Crystal record: CrGaF6 (P-3)

This crystal was modelled from CrAlF6 (R-3) by replacing Al by Ga, then rearranging the Ga and Cr atoms into a pattern of space group P-3.

How was it computed?
HSE06: hybrid DFT (VASP), gave the structure
r2SCAN: meta-GGA DFT (VASP), relaxed for itself
MACE-MPA-0: machine-learned potential, relaxed for itself
MN15: hybrid DFT (VASP), at the HSE06 geometry

Computing times, on virtual CPUs of a shared AMD EPYC server
Method | k-points | One run
HSE06 (VASP) | 3×3×1 | not given
r2SCAN (VASP) | 5×5×2 | not given
MN15 (VASP) | 3×3×1 | not given
MACE-MPA-0 | n/a | under 1 s on 1 CPU
PBEsol+DMFT (w2dynamics) | 8×8×2 | 17 min on 8 CPUs
One run is the wall time to compute the 24-atom cell from scratch, at fixed geometry with those k-points, plus any analysis of its bands, orbitals and charges, which differs between methods. Semilocal runs correct the energies, forces and stresses of HSE06 (VASP) for a coarse k-mesh, and a single run's time leaves them out. DMFT's k-points and times are for primitive cells, which can have fewer atoms, and one run covers its bands and all the iterations of its loop.

MN15 is a global hybrid meta-GGA of the Minnesota family, with many parameters that were fitted to molecules. MN15 typically makes a semiconductor's gap 1.1 eV too wide. The HSE06 k-mesh is coarse, which can put its gap about 0.1 eV off. Bulk CrGaF6 (P-3 order) was computed with parallel spins. At its relaxed geometry under PBEsol, one antiparallel start ends within 15 meV per magnetic atom, so the true order is left open.

Where are the atoms?
Trigonal, P-3 (No. 147), with a = 5.081 Å, c = 13.179 Å
F 6g (0.0014, 0.3993, 0.2486), 6g (0.0613, 0.3332, 0.5838), 6g (0.2659, 0.3334, 0.0828)
Ga 2d (1/3, 2/3, 0.1657), 1a (0, 0, 0)
Cr 1b (0, 0, 1/2), 2d (2/3, 1/3, 0.3325)

Cr has 6 F at 1.91 Å; Ga has 6 F at 1.90 Å.

What is known of its stability?
At 0 K, MACE-MPA-0 finds no imaginary vibration at the zone centre.

What does the calculation predict?
Property | HSE06 | r2SCAN | MACE-MPA-0 | MN15
Band gap (eV) | 4.88 | 2.64 | n/a | 6.55
Formation energy (eV/atom) | −2.908 | −2.983 | n/a | n/a
Spin moment per atom (μB) | 0.38 | 0.37 | n/a | 0.38
Volume per atom (Å³) | 12.28 | 11.54 | 12.81 | n/a
Bulk modulus (GPa) | n/a | n/a | 37 | n/a

In HSE06 the valence edge is mainly Cr d. mBJ in the program VASP has no result, as it failed a test of convergence. Dynamical mean-field theory (PBEsol+DMFT in w2dynamics; U = 5.7 eV and J = 0.7 eV on Cr d; a static U of 12 eV on F p) describes the paramagnet at 600 K. Such results depend on U and J. The paramagnet is an insulator, but the Monte Carlo doesn't settle the size of its gap. It has unscreened d moments of up to 2.9 μB.